Computed properties of Ir3Cd7 (Im-3m)

This crystal was derived from Ir3Sn7 (Im-3m) by replacing Sn by Cd.

How was it computed?
r2SCAN: meta-GGA DFT (VASP), gave the structure
PBEsol: plane-wave DFT (VASP), relaxed for itself
SevenNet-l3i5: machine-learned potential, relaxed for itself
WC: plane-wave DFT with the Wu-Cohen GGA (GPAW), at the r2SCAN geometry

Computing times, on virtual CPUs of a shared AMD EPYC server
Method | k-points | One run
r2SCAN (VASP) | 5×5×5 | not given
PBEsol (VASP) | 5×5×5 | not given
WC (GPAW) | 5×5×5 | 4.4 min on 8 CPUs
MS2 (GPAW) | 5×5×5 | 29 min on 8 CPUs
SevenNet-l3i5 | n/a | under 1 s on 1 CPU
One run is the wall time to compute the 20-atom cell from scratch, at fixed geometry with those k-points, plus any analysis of its bands, orbitals and charges, which differs between methods.

Optical values are for the mean permittivity over polarisations, from direct transitions, broadened by 0.1 eV or more, and lack excitons, local fields and phonons. They have a k-mesh of their own (8×8×8), which can leave them a few per cent off. Free electrons have Gaussian fillings of 0.2 eV here, and an assumed damping of 0.1 eV. In tests on known metals, the reflectance of orange or red light was typically 5 points off, but up to 30 in coloured ones such as copper and gold. In tests on known crystals, the index and extinction at 193 nm were typically 0.1 off, and at times 0.6. The density of states is a broadened average over interpolated bands, and can be 20% or more from the value at the Fermi level itself.

Where are the atoms?
data_Ir3Cd7
_symmetry_space_group_name_H-M 'Im-3m'
_symmetry_Int_Tables_number 229
_cell_length_a 9.441
_cell_length_b 9.441
_cell_length_c 9.441
_cell_angle_alpha 90
_cell_angle_beta 90
_cell_angle_gamma 90
loop_
_atom_site_label
_atom_site_fract_x
_atom_site_fract_y
_atom_site_fract_z
Cd1 0 0.25 0.5
Cd2 0.1557 0.1557 0.1557
Ir1 0 0 0.3551

What does the calculation predict?
Property | Method and value
Formation energy (eV/atom) | r2SCAN gives 0.120, PBEsol gives 0.212, SevenNet-l3i5 gives 0.094
Volume per atom (Å³) | r2SCAN gives 21.04, PBEsol gives 20.47, SevenNet-l3i5 gives 21.40
Reflectance at 589 nm (%) | r2SCAN gives 60.7, PBEsol gives 59.8
Refractive index at 589 nm | r2SCAN gives 2.76, PBEsol gives 2.75
Extinction coefficient at 193 nm | r2SCAN gives 1.46, PBEsol gives 1.50
Bulk modulus (GPa) | SevenNet-l3i5 gives 81
Density of states within 0.4 eV of E_F (states/eV per atom) | r2SCAN gives 0.47, PBEsol gives 0.50, WC gives 0.51

It has no band gap in r2SCAN, and the states at the Fermi level are mainly Ir d.

What is known of its stability?
At 0 K, SevenNet-l3i5 finds no imaginary vibration at the zone centre. In r2SCAN it is unstable against its elements.